Nb5Ag3 (Cmm2)

Nb5Ag3 was derived from W5Ag3 (Cmm2; itself made from W by substitution) by replacing W by Nb.

Method
Structure relaxed by r2SCAN in our DFT code. Also run on that structure: the hybrid HSE06 (our DFT code). Relaxed separately: PBEsol (our DFT code) and the machine-learned potential PET-OMat-S.

Computing times, on virtual CPUs of a shared AMD EPYC server
Method | k-points | One run
r2SCAN (our DFT code) | 15×15×2 | 2.8 min on 1 CPU
r2SCAN (VASP) | 15×15×2 | not given
PBEsol (our DFT code) | 15×15×2 | 1.7 min on 1 CPU
MS0 (VASP) | 15×15×2 | not given
r2SCAN+SOC (our DFT code) | 15×15×2 | 3.6 min on 4 CPUs
HSE06 (our DFT code) | 12×12×2 | 2.2 min on 8 CPUs
PET-OMat-S | n/a | under 1 s on 1 CPU
One run is the wall time to compute the 8-atom cell from scratch, at fixed geometry with those k-points, plus any analysis of its bands, orbitals and charges, which differs between methods.

HSE06 tends to make a metal's bands too wide and its moments too large, so a GGA is often nearer to measurement. The density of states is a broadened average over interpolated bands, and can be 20% or more from the value at the Fermi level itself.

Structure
{"space_group": "Cmm2 (No. 35)", "abc_angstrom": [3.346, 4.417, 19.13], "angles": [90, 90, 90], "sites": [["Ag", "2a", 0, 0, 0.2507], ["Ag", "2b", 0, 0.5, 0.3737], ["Ag", "2b", 0, 0.5, 0.6246], ["Nb", "2a", 0, 0, 0.0007], ["Nb", "2b", 0, 0.5, 0.125], ["Nb", "2a", 0, 0, 0.4984], ["Nb", "2a", 0, 0, 0.7513], ["Nb", "2b", 0, 0.5, 0.8756]]}

Properties
Property | r2SCAN | HSE06 | PBEsol | PET-OMat-S
Formation energy (eV/atom) | 0.112 | n/a | 0.091 | 0.111
Volume per atom (Å³) | 17.67 | n/a | 17.15 | 18.08
Density of states at E_F (states/eV per atom) | 0.78 | 0.67 | 0.79 | n/a

It has no band gap in r2SCAN, and the states at the Fermi level are mainly Nb d. It has none in HSE06 either.

Stability
At 0 K, PET-OMat-S finds it unstable against strain. In r2SCAN it is unstable against its elements.